Relaxed structures: Ni4SiGe3

In Ni4SiGe3, every Ge atom was replaced by Ti, V, Pd or Hf. Each began in the structure of Ni4SiGe3, and the atoms and the lattice relaxed within its symmetry.

Ni4SiHf3 (Pm), unstable to distortion according to a learned potential, relaxed in r2SCAN:
{"group": "Pm", "cell": {"a": 4.905, "b": 3.979, "c": 6.094, "beta": 94.53}, "sites": [["Hf", "1a", 0.1961, 0, 0.685], ["Hf", "1a", 0.3507, 0, 0.1796], ["Hf", "1b", 0.8613, 0.5, 0.3177], ["Ni", "1a", 0.6891, 0, 0.5604], ["Ni", "1a", 0.8056, 0, 0.9855], ["Ni", "1b", 0.1083, 0.5, 0.9383], ["Ni", "1b", 0.3839, 0.5, 0.4834], ["Si", "1b", 0.6049, 0.5, 0.8501]]}

Ni4SiPd3 (Pm), held on the lattice of Ni4SiGe3, spin-polarized, relaxed in PBEsol:
{"group": "Pm", "cell": {"a": 5.281, "b": 3.395, "c": 5.706, "beta": 90.05}, "sites": [["Ni", "1a", 0.6403, 0, 0.636], ["Ni", "1a", 0.9973, 0, 0.9075], ["Ni", "1b", 0.5205, 0.5, 0.3801], ["Ni", "1b", 0.9026, 0.5, 0.1814], ["Pd", "1a", 0.1571, 0, 0.4135], ["Pd", "1a", 0.548, 0, 0.0751], ["Pd", "1b", 0.324, 0.5, 0.7873], ["Si", "1b", 0.9102, 0.5, 0.6191]]}
